Monoclinic In8Sb5As3 from first principles

This crystal was built from Ga8P5As3 (Pm; itself made from GaP by substitution) by replacing Ga by In, then replacing P by Sb.

Method
The geometry is from PBE (VASP, 520 eV cutoff) under symmetry constraints. Values from the machine-learned potential PET-OMat-S follow a separate relaxation.

Computing times, on virtual CPUs of a shared server
Method | k-points | One run
PBE (VASP) | 4×3×3 | 3.7 min on 8 CPUs
PET-OMat-S | n/a | under 1 s on 1 CPU
One run is the wall time to compute the 16-atom cell from scratch, at fixed geometry with those k-points, plus any analysis of its bands, orbitals and charges, which differs between methods.

Properties
Property | Method and value
Formation energy (eV/atom) | PBE gives −0.143, PET-OMat-S gives −0.146
Volume per atom (Å³) | PBE gives 33.79, PET-OMat-S gives 33.84
Bulk modulus (GPa) | PET-OMat-S gives 40

It has no band gap in PBE. Local-orbital LDA in the program CP2K disagrees on the volume per atom, giving 31.33 Å³.

Stability
At 0 K, PET-OMat-S finds no imaginary vibration in a supercell of 64 atoms.

Structure
The crystal is monoclinic (Pm). Its primitive cell in POSCAR format:
In8Sb5As3
1.0
7.4941 0 -0.001
0 9.1264 0
-0.002 0 7.9052
Sb In As
5 8 3
Direct
0.623 0.5 0.6738
0.1297 0.5 0.3327
0.6293 0.2443 0.1621
0.1278 0 0.3393
0.6293 0.7557 0.1621
0.4838 0.2387 0.8282
0.9864 0 0.678
0.4838 0.7613 0.8282
0.0073 0.5 0.6781
0.5099 0.5 0.3306
0.0107 0.2487 0.151
0.5094 0 0.3543
0.0107 0.7513 0.151
0.1222 0.2464 0.8276
0.6224 0 0.6752
0.1222 0.7536 0.8276